Relaxed structures: TaSiC2

One point defect at a time was put into TaSiC2: C vacancy (next to 4 Ta); H interstitial. The perfect cell has 32 atoms. Its lattice was held, and the atoms relaxed.

A neutral C vacancy (next to 4 Ta) in TaSiC2 (P3m1), 32-atom cell, relaxed in PBE (GPAW):
{"group": "P3m1", "cell": {"a": 6.477, "c": 10.959}, "sites": [["C", "1a", 0, 0, 0.5022], ["C", "1b", "1/3", "2/3", 0.7307], ["C", "1c", "2/3", "1/3", 0.2717], ["C", "3d", 0.1659, 0.3318, 0.272], ["C", "3d", 0.3327, 0.1663, 0.735], ["C", "3d", 0.5003, 0.0006, 0.5022], ["C", "3d", 0.5057, 0.0114, 0.9914], ["Si", "1a", 0, 0, 0.6846], ["Si", "1c", "2/3", "1/3", 0.4471], ["Si", "3d", 0.1661, 0.3323, 0.4474], ["Si", "3d", 0.5018, 0.0036, 0.6814], ["Ta", "1a", 0, 0, 0.1833], ["Ta", "1b", "1/3", "2/3", 0.9245], ["Ta", "3d", 0.293, 0.1465, 0.9387], ["Ta", "3d", 0.5001, 0.0002, 0.1856]]}

A neutral H interstitial in TaSiC2 (P3m1), 32-atom cell, relaxed in PBE (GPAW):
{"group": "P3m1", "cell": {"a": 6.477, "c": 10.959}, "sites": [["C", "1a", 0, 0, 0.2721], ["C", "1b", "1/3", "2/3", 0.0061], ["C", "1b", "1/3", "2/3", 0.4993], ["C", "1c", "2/3", "1/3", 0.727], ["C", "3d", 0.0013, 0.5006, 0.2745], ["C", "3d", 0.1678, 0.3357, 0.7262], ["C", "3d", 0.3331, 0.1666, 0.4987], ["C", "3d", 0.3359, 0.168, 0.0048], ["H", "1a", 0, 0, 0.8654], ["Si", "1a", 0, 0, 0.4447], ["Si", "1b", "1/3", "2/3", 0.6752], ["Si", "3d", 0.0008, 0.5004, 0.4461], ["Si", "3d", 0.3338, 0.1669, 0.6756], ["Ta", "1b", "1/3", "2/3", 0.1924], ["Ta", "1c", "2/3", "1/3", 0.9254], ["Ta", "3d", 0.1664, 0.3327, 0.9245], ["Ta", "3d", 0.3359, 0.1679, 0.1924]]}
